Computed properties of TaAlCo2Cu2 (Imm2)

This crystal was modelled from TaRuCo4 (F-43m) by replacing Ru by Al, then replacing 50% of the Co by Cu in an ordered pattern.

Structure relaxed by r2SCAN in the program VASP. Also run on that structure: the hybrid HSE06 (VASP). Relaxed separately: PBEsol (GPAW) and the machine-learned potential PET-OMat-S.

Computing times, on virtual CPUs of a shared AMD EPYC server
Method | k-points | One run
r2SCAN (VASP) | 9×9×9 | not given
r2SCAN (GPAW) | 9×9×9 | 3.4 min on 8 CPUs
PBEsol (GPAW) | 9×9×9 | 1.9 min on 6 CPUs
SCAN (VASP) | 9×9×9 | not given
HSE06 (VASP) | 8×8×8 | not given
PET-OMat-S | n/a | under 1 s on 1 CPU
One run is the wall time to compute the 6-atom cell from scratch, at fixed geometry with those k-points, plus any analysis of its bands, orbitals and charges, which differs between methods. HSE06 (VASP) takes its exact exchange from every second k-point along each axis.

A machine-learned potential finds that this structure, once disturbed, distorts and gains at least 15 meV per atom. The properties listed below are for a state with no moment on Co. HSE06 tends to make a metal's bands too wide and its moments too large, so a GGA is often nearer to measurement. The density of states is a broadened average over interpolated bands, and can be 20% or more from the value at the Fermi level itself.

The crystal is orthorhombic (Imm2). Its primitive cell in fractional coordinates:
a, b, c = 4.718, 4.61, 4.718 Å; α, β, γ = 60.75°, 62.08°, 60.75°
Cu 0.3783 0.8717 0.3783
Cu 0.3783 0.3717 0.3783
Co 0.3821 0.3704 0.8772
Co 0.8772 0.3704 0.3821
Al 0.7431 0.7569 0.7431
Ta 0.991 0.009 0.991

Property | r2SCAN | HSE06 | PBEsol | PET-OMat-S
Formation energy (eV/atom) | −0.034 | n/a | −0.120 | −0.097
Volume per atom (Å³) | 12.41 | n/a | 12.38 | 12.75
Density of states within 0.4 eV of E_F (states/eV per atom) | 0.68 | 0.27 | 0.77 | n/a

It has no band gap in r2SCAN, and the states at the Fermi level are mainly Co d. It has none in HSE06 either.

At 0 K, PET-OMat-S finds it unstable, with imaginary vibration at the zone centre (down to 68i cm⁻¹).